Computed properties of Pb2SbVO6 (Pmm2)

Pb2SbVO6 was modelled from Pb2BiVO6 (Pmm2; itself made from PbTiO3 by substitution) by replacing Bi by Sb.

Method
The geometry is from PBEsol (VASP, 520 eV cutoff) under symmetry constraints. Single-point runs followed with LAK (VASP). Values from the machine-learned potential MACE-MPA-0 follow a separate relaxation.

Computing times, on virtual CPUs of a shared server
Method | k-points | One run
PBEsol (VASP) | 8×4×6 | 2.9 min on 6 CPUs
LAK (VASP) | 8×4×6 | 12 min on 4 CPUs
MACE-MPA-0 | n/a | under 1 s on 1 CPU
One run is the wall time to compute the 10-atom cell from scratch, at fixed geometry with those k-points, plus any analysis of its bands, orbitals and charges, which differs between methods.

The cell's proportions changed by 25% as it relaxed. A machine-learned potential finds that this structure, once disturbed, distorts and gains at least 22 meV per atom. The density of states is a broadened average over interpolated bands, and can be 20% or more from the value at the Fermi level itself. PBEsol often misses the gap of magnetic compounds like this one. The spins were started parallel, and another order may lie lower.

Structure
The crystal is orthorhombic (Pmm2). Its primitive cell in POSCAR format:
Pb2SbVO6
1.0
3.9831 0 0
0 7.7907 0
0 0 4.6598
O V Pb Sb
6 1 2 1
Direct
0.5 0.7718 0.5327
0 0 0.503
0.5 0 0.0458
0.5 0.2282 0.5327
0 0.5 0.5177
0.5 0.5 0.9886
0.5 0 0.4033
0 0.7561 0.8436
0 0.2439 0.8436
0.5 0.5 0.4088

Stability
At 0 K, MACE-MPA-0 finds it unstable, with imaginary vibration in a supercell of 40 atoms (down to 160i cm⁻¹).

Properties
Property | Method and value
Formation energy (eV/atom) | PBEsol gives −1.598
Spin moment per atom (μB) | PBEsol gives 0.07, LAK gives 0.10
Volume per atom (Å³) | PBEsol gives 14.46, MACE-MPA-0 gives 15.60
Bulk modulus (GPa) | MACE-MPA-0 gives 52
Density of states at E_F (states/eV per atom) | PBEsol gives 0.24, LAK gives 0.15

It has no band gap in PBEsol, and the states at the Fermi level are mainly V d.